Relaxed structures: W4Ge3Si5

In W4Ge3Si5, one Si atom in 15 (next to 3 Ge, 2 Si and 5 W) was replaced by As or Bi. All runs used one cell of 36 atoms, in which the atoms and the lattice relaxed.

As substituting for Si (next to 3 Ge, 2 Si and 5 W) in W4Ge3Si5 (Amm2), 1 in 15, relaxed in r2SCAN (VASP):
{"group": "Amm2", "cell": {"a": 9.228, "b": 13.85, "c": 7.964}, "sites": [["As", "2b", 0.5, 0, 0.836], ["Ge", "2a", 0, 0, 0.1657], ["Ge", "2a", 0, 0, 0.8339], ["Ge", "2b", 0.5, 0, 0.1735], ["Ge", "4d", 0, 0.1666, 0.3332], ["Ge", "4d", 0, 0.1669, 0.665], ["Ge", "4e", 0.5, 0.1699, 0.6653], ["Si", "4c", 0.2476, 0, 0.6591], ["Si", "4c", 0.2502, 0, 0.3378], ["Si", "4e", 0.5, 0.1664, 0.3368], ["Si", "8f", 0.249, 0.1672, 0.8385], ["Si", "8f", 0.2531, 0.1667, 0.1629], ["W", "2a", 0, 0, 0.4993], ["W", "2b", 0.5, 0, 0.5007], ["W", "4c", 0.2517, 0, 0.9983], ["W", "4d", 0, 0.1668, 0.0001], ["W", "4e", 0.5, 0.1664, 0.0007], ["W", "8f", 0.2527, 0.1667, 0.4981]]}

As substituting for Si (next to 3 Ge, 2 Si and 5 W) in W4Ge3Si5 (Amm2), 1 in 15, relaxed in PBEsol (GPAW):
{"group": "Amm2", "cell": {"a": 9.197, "b": 13.8, "c": 7.985}, "sites": [["As", "2b", 0.5, 0, 0.8356], ["Ge", "2a", 0, 0, 0.1658], ["Ge", "2a", 0, 0, 0.8338], ["Ge", "2b", 0.5, 0, 0.173], ["Ge", "4d", 0, 0.1667, 0.3331], ["Ge", "4d", 0, 0.1669, 0.6651], ["Ge", "4e", 0.5, 0.1696, 0.6657], ["Si", "4c", 0.2479, 0, 0.6599], ["Si", "4c", 0.25, 0, 0.3374], ["Si", "4e", 0.5, 0.1665, 0.3365], ["Si", "8f", 0.249, 0.1671, 0.8379], ["Si", "8f", 0.253, 0.1667, 0.1635], ["W", "2a", 0, 0, 0.4993], ["W", "2b", 0.5, 0, 0.5005], ["W", "4c", 0.2517, 0, 0.9983], ["W", "4d", 0, 0.1668, 0.0001], ["W", "4e", 0.5, 0.1663, 0.0006], ["W", "8f", 0.2526, 0.1667, 0.4982]]}

Bi substituting for Si (next to 3 Ge, 2 Si and 5 W) in W4Ge3Si5 (Amm2), 1 in 15, relaxed in r2SCAN (VASP):
{"group": "Amm2", "cell": {"a": 9.283, "b": 13.947, "c": 8.034}, "sites": [["Bi", "2b", 0.5, 0, 0.8281], ["Ge", "2a", 0, 0, 0.1678], ["Ge", "2a", 0, 0, 0.8351], ["Ge", "2b", 0.5, 0, 0.1731], ["Ge", "4d", 0, 0.1668, 0.3339], ["Ge", "4d", 0, 0.1672, 0.6651], ["Ge", "4e", 0.5, 0.1737, 0.6627], ["Si", "4c", 0.2401, 0, 0.6528], ["Si", "4c", 0.2502, 0, 0.3362], ["Si", "4e", 0.5, 0.1659, 0.3365], ["Si", "8f", 0.248, 0.1675, 0.8408], ["Si", "8f", 0.2519, 0.1671, 0.164], ["W", "2a", 0, 0, 0.4984], ["W", "2b", 0.5, 0, 0.4885], ["W", "4c", 0.2439, 0, 0.0049], ["W", "4d", 0, 0.1675, 0.0003], ["W", "4e", 0.5, 0.1702, 0.0048], ["W", "8f", 0.2522, 0.1666, 0.4988]]}

Bi substituting for Si (next to 3 Ge, 2 Si and 5 W) in W4Ge3Si5 (Amm2), 1 in 15, relaxed in PBEsol (GPAW):
{"group": "Amm2", "cell": {"a": 9.249, "b": 13.892, "c": 8.053}, "sites": [["Bi", "2b", 0.5, 0, 0.8282], ["Ge", "2a", 0, 0, 0.1682], ["Ge", "2a", 0, 0, 0.835], ["Ge", "2b", 0.5, 0, 0.1728], ["Ge", "4d", 0, 0.1669, 0.3338], ["Ge", "4d", 0, 0.1672, 0.6652], ["Ge", "4e", 0.5, 0.1734, 0.663], ["Si", "4c", 0.2404, 0, 0.6536], ["Si", "4c", 0.2501, 0, 0.3358], ["Si", "4e", 0.5, 0.1659, 0.3363], ["Si", "8f", 0.2481, 0.1673, 0.84], ["Si", "8f", 0.2518, 0.1671, 0.1645], ["W", "2a", 0, 0, 0.4985], ["W", "2b", 0.5, 0, 0.4891], ["W", "4c", 0.2442, 0, 0.0049], ["W", "4d", 0, 0.1673, 0.0003], ["W", "4e", 0.5, 0.1701, 0.0046], ["W", "8f", 0.2521, 0.1666, 0.4988]]}
